Crystal record: InTaN2O (C2/m)

InTaN2O was built from AlTaN2O (C2/m; itself made from LaTaN2O by substitution) by replacing Al by In.

Method
VASP relaxed the cell in PBEsol, with PBE PAW potentials (N, O, In_d, Ta_pv), a 520 eV cutoff, Gaussian smearing of 0.02 eV. That geometry also served for all-electron PBE (FLEUR). A copy was also relaxed with the machine-learned potential MACE-MPA-0.

Computing times, on virtual CPUs of a shared server
Method | k-points | One run
PBEsol (VASP) | 7×7×7 | not given
PBE (FLEUR) | 7×7×7 | 9.1 min on 8 CPUs
MACE-MPA-0 | n/a | under 1 s on 1 CPU
One run is the wall time to compute the 10-atom cell from scratch, at fixed geometry with those k-points, plus any analysis of its bands, orbitals and charges, which differs between methods.

A machine-learned potential finds that this structure, once disturbed, distorts and gains at least 64 meV per atom. In PBEsol, the conduction edge lies off the points of symmetry and was only roughly located, which at times puts the electron mass 10% or more off.

Properties
Band gap (eV): PBEsol gives 0.60, PBE gives 0.71
Formation energy (eV/atom): PBEsol gives −1.003, MACE-MPA-0 gives −0.948
Volume per atom (Å³): PBEsol gives 12.11, MACE-MPA-0 gives 12.41
Harmonic-mean electron mass (m_e): PBEsol gives 0.450
Harmonic-mean hole mass (m_e): PBEsol gives 0.39

In PBEsol the gap is indirect; the valence edge is mainly N p; the conduction edge is mainly Ta d.

Stability
At 0 K, MACE-MPA-0 finds it unstable, with imaginary vibration at the zone centre (down to 192i cm⁻¹).

Structure
data_InTaN2O
_symmetry_space_group_name_H-M 'C2/m'
_symmetry_Int_Tables_number 12
_cell_length_a 7.732
_cell_length_b 7.872
_cell_length_c 5.377
_cell_angle_alpha 90
_cell_angle_beta 132.25
_cell_angle_gamma 90
loop_
_atom_site_label
_atom_site_fract_x
_atom_site_fract_y
_atom_site_fract_z
N1 0 0.3162 0.5
N2 0.7411 0 0.1244
O1 0 0.1756 0
In1 0.2908 0 0.5197
Ta1 0.25 0.25 0

Ta has 4 N at 2.06 to 2.09 and 2 O at 2.02 Å; In has 4 N at 2.09 to 2.73 Å.